Relaxed structures: MnFe2Pd3Ni6

A uniaxial stress strained MnFe2Pd3Ni6 along [001]. Positive strain is tensile. Indices refer to the conventional cell of the ordered crystal (Pm). The atoms and the rest of the lattice relaxed, so that the only stress is the imposed one.

MnFe2Pd3Ni6 (Pm), -1.5% uniaxial strain along [001], spin-polarized, relaxed in PBEsol:
{"group": "Pm", "cell": {"a": 5.128, "b": 3.648, "c": 7.974, "beta": 107.75}, "sites": [["Fe", "1a", 0.3216, 0, 0.6723], ["Fe", "1a", 0.6731, 0, 0.3383], ["Mn", "1a", 0.0014, 0, 0.9936], ["Ni", "1a", 0.5048, 0, 0.9994], ["Ni", "1a", 0.8338, 0, 0.6575], ["Ni", "1b", 0.1656, 0.5, 0.8239], ["Ni", "1b", 0.5066, 0.5, 0.5023], ["Ni", "1b", 0.8316, 0.5, 0.1717], ["Ni", "1b", 0.9917, 0.5, 0.5047], ["Pd", "1a", 0.1644, 0, 0.3431], ["Pd", "1b", 0.3401, 0.5, 0.1625], ["Pd", "1b", 0.6654, 0.5, 0.8308]]}

MnFe2Pd3Ni6 (Pm), -0.75% uniaxial strain along [001], spin-polarized, relaxed in PBEsol:
{"group": "Pm", "cell": {"a": 5.134, "b": 3.633, "c": 8.035, "beta": 108.13}, "sites": [["Fe", "1a", 0.3208, 0, 0.6717], ["Fe", "1a", 0.6739, 0, 0.3388], ["Mn", "1a", 0.0011, 0, 0.9939], ["Ni", "1a", 0.504, 0, 0.999], ["Ni", "1a", 0.834, 0, 0.6576], ["Ni", "1b", 0.1654, 0.5, 0.8241], ["Ni", "1b", 0.5075, 0.5, 0.5026], ["Ni", "1b", 0.8311, 0.5, 0.1712], ["Ni", "1b", 0.9924, 0.5, 0.5049], ["Pd", "1a", 0.1648, 0, 0.3431], ["Pd", "1b", 0.3403, 0.5, 0.1627], ["Pd", "1b", 0.6647, 0.5, 0.8304]]}

MnFe2Pd3Ni6 (Pm), +0.75% uniaxial strain along [001], spin-polarized, relaxed in PBEsol:
{"group": "Pm", "cell": {"a": 5.143, "b": 3.604, "c": 8.124, "beta": 108.07}, "sites": [["Fe", "1a", 0.3354, 0, 0.6602], ["Fe", "1a", 0.6488, 0, 0.3295], ["Mn", "1a", 0.0063, 0, 0.0057], ["Ni", "1a", 0.1765, 0, 0.3421], ["Ni", "1a", 0.5045, 0, 0.0018], ["Ni", "1b", 0.0058, 0.5, 0.4969], ["Ni", "1b", 0.3407, 0.5, 0.1755], ["Ni", "1b", 0.4883, 0.5, 0.4946], ["Ni", "1b", 0.6601, 0.5, 0.8298], ["Pd", "1a", 0.822, 0, 0.6568], ["Pd", "1b", 0.1774, 0.5, 0.8367], ["Pd", "1b", 0.8341, 0.5, 0.1704]]}

MnFe2Pd3Ni6 (Pm), +1.5% uniaxial strain along [001], spin-polarized, relaxed in PBEsol:
{"group": "Pm", "cell": {"a": 5.147, "b": 3.59, "c": 8.151, "beta": 107.63}, "sites": [["Fe", "1a", 0.3354, 0, 0.6596], ["Fe", "1a", 0.6488, 0, 0.3301], ["Mn", "1a", 0.0059, 0, 0.0054], ["Ni", "1a", 0.1766, 0, 0.342], ["Ni", "1a", 0.5043, 0, 0.0022], ["Ni", "1b", 0.0061, 0.5, 0.4967], ["Ni", "1b", 0.3405, 0.5, 0.1754], ["Ni", "1b", 0.4885, 0.5, 0.4943], ["Ni", "1b", 0.6602, 0.5, 0.8303], ["Pd", "1a", 0.8221, 0, 0.6567], ["Pd", "1b", 0.1774, 0.5, 0.8365], ["Pd", "1b", 0.834, 0.5, 0.1708]]}

MnFe2Pd3Ni6 (Pm), +1.5% uniaxial strain along [001], other dimensions held, spin-polarized, relaxed in PBEsol:
{"group": "Pm", "cell": {"a": 5.147, "b": 3.618, "c": 8.177, "beta": 107.87}, "sites": [["Fe", "1a", 0.3351, 0, 0.6599], ["Fe", "1a", 0.649, 0, 0.3296], ["Mn", "1a", 0.0062, 0, 0.0055], ["Ni", "1a", 0.1766, 0, 0.3424], ["Ni", "1a", 0.5044, 0, 0.002], ["Ni", "1b", 0.0056, 0.5, 0.4968], ["Ni", "1b", 0.3409, 0.5, 0.1757], ["Ni", "1b", 0.4886, 0.5, 0.4943], ["Ni", "1b", 0.6602, 0.5, 0.8298], ["Pd", "1a", 0.822, 0, 0.6566], ["Pd", "1b", 0.1773, 0.5, 0.8367], ["Pd", "1b", 0.8342, 0.5, 0.1706]]}
